Relaxed structures: MgZn2O3

One point defect at a time was put into MgZn2O3: O vacancy (site 2 of 6); O vacancy (site 4 of 6); Zn vacancy (site 2 of 4). The perfect cell has 36 atoms. Its lattice was held, and the atoms relaxed.

A neutral O vacancy (site 2 of 6) in MgZn2O3 (P3m1), 36-atom cell, relaxed in PBEsol (VASP):
{"group": "P31m", "cell": {"a": 5.64, "c": 15.497}, "sites": [["Mg", "1a", 0, 0, 0.0046], ["Mg", "1a", 0, 0, 0.3353], ["Mg", "2b", "1/3", "2/3", 0.3351], ["Mg", "2b", "1/3", "2/3", 0.9984], ["O", "1a", 0, 0, 0.2057], ["O", "1a", 0, 0, 0.5372], ["O", "2b", "1/3", "2/3", 0.2062], ["O", "2b", "1/3", "2/3", 0.5407], ["O", "2b", "1/3", "2/3", 0.8705], ["O", "3c", 0, 0.33, 0.7075], ["O", "3c", 0, 0.3337, 0.0371], ["O", "3c", 0, 0.3338, 0.3715], ["Zn", "1a", 0, 0, 0.6651], ["Zn", "2b", "1/3", "2/3", 0.6705], ["Zn", "3c", 0, 0.3002, 0.8358], ["Zn", "3c", 0, 0.3344, 0.1657], ["Zn", "3c", 0, 0.3355, 0.5001]]}

A neutral O vacancy (site 4 of 6) in MgZn2O3 (P3m1), 36-atom cell, relaxed in PBEsol (VASP):
{"group": "P31m", "cell": {"a": 5.64, "c": 15.497}, "sites": [["Mg", "1a", 0, 0, 0.0042], ["Mg", "1a", 0, 0, 0.3339], ["Mg", "2b", "1/3", "2/3", 0.3425], ["Mg", "2b", "1/3", "2/3", 0], ["O", "1a", 0, 0, 0.206], ["O", "1a", 0, 0, 0.8752], ["O", "2b", "1/3", "2/3", 0.2124], ["O", "2b", "1/3", "2/3", 0.5358], ["O", "2b", "1/3", "2/3", 0.8705], ["O", "3c", 0, 0.3242, 0.7009], ["O", "3c", 0, 0.3269, 0.3772], ["O", "3c", 0, 0.336, 0.0395], ["Zn", "1a", 0, 0, 0.6463], ["Zn", "2b", "1/3", "2/3", 0.665], ["Zn", "3c", 0, 0.3019, 0.505], ["Zn", "3c", 0, 0.3285, 0.83], ["Zn", "3c", 0, 0.3377, 0.1679]]}

A neutral Zn vacancy (site 2 of 4) in MgZn2O3 (P3m1), 36-atom cell, spin-polarized, relaxed in PBEsol (VASP):
{"group": "P31m", "cell": {"a": 5.64, "c": 15.497}, "sites": [["Mg", "3c", 0, 0.664, 0.3345], ["Mg", "3c", 0, 0.6702, 0.0043], ["O", "1a", 0, 0, 0.0439], ["O", "1a", 0, 0, 0.3461], ["O", "1a", 0, 0, 0.706], ["O", "2b", "1/3", "2/3", 0.0371], ["O", "2b", "1/3", "2/3", 0.3716], ["O", "2b", "1/3", "2/3", 0.709], ["O", "3c", 0, 0.6265, 0.5426], ["O", "3c", 0, 0.6578, 0.2045], ["O", "3c", 0, 0.6687, 0.8755], ["Zn", "1a", 0, 0, 0.1753], ["Zn", "1a", 0, 0, 0.834], ["Zn", "2b", "1/3", "2/3", 0.1643], ["Zn", "2b", "1/3", "2/3", 0.4977], ["Zn", "2b", "1/3", "2/3", 0.8364], ["Zn", "3c", 0, 0.6669, 0.6656]]}
